Relaxed structures: Cr3PtN

In Cr3PtN, one N atom in 7 was replaced by C or O. All runs used one cell of 35 atoms, in which the atoms and the lattice relaxed.

Cr3PtN (R-3m), not the ground state, relaxed in r2SCAN (doubtful):
{"group": "R-3m", "cell": {"a": 5.384, "c": 6.596}, "sites": [["Cr", "9e", 0, 0.5, 0], ["N", "3b", 0, 0, 0.5], ["Pt", "3a", 0, 0, 0]]}

Cr3PtN (R-3m), not the ground state, relaxed in PBEsol (doubtful):
{"group": "R-3m", "cell": {"a": 5.357, "c": 6.563}, "sites": [["Cr", "9e", 0, 0.5, 0], ["N", "3b", 0, 0, 0.5], ["Pt", "3a", 0, 0, 0]]}

O substituting for N in Cr3PtN (R-3m), 1 in 7, spin-polarized, relaxed in r2SCAN (doubtful):
{"group": "R-3", "cell": {"a": 14.674, "c": 6.796}, "sites": [["Cr", "9e", 0, 0.5, 0], ["Cr", "18f", 0.0223, 0.62, 0.3369], ["Cr", "18f", 0.0229, 0.1204, 0.3293], ["Cr", "18f", 0.0734, 0.8571, 0.9989], ["N", "18f", 0.0473, 0.2384, 0.1657], ["O", "3b", 0, 0, 0.5], ["Pt", "3a", 0, 0, 0], ["Pt", "18f", 0.0474, 0.2375, 0.6657]]}

O substituting for N in Cr3PtN (R-3m), 1 in 7, spin-polarized, relaxed in PBEsol (doubtful):
{"group": "R-3", "cell": {"a": 14.199, "c": 6.572}, "sites": [["Cr", "9e", 0, 0.5, 0], ["Cr", "18f", 0.0237, 0.1212, 0.3301], ["Cr", "18f", 0.0256, 0.6181, 0.3332], ["Cr", "18f", 0.0706, 0.8581, 0.9993], ["N", "18f", 0.0484, 0.2391, 0.1646], ["O", "3b", 0, 0, 0.5], ["Pt", "3a", 0, 0, 0], ["Pt", "18f", 0.0471, 0.2378, 0.6666]]}
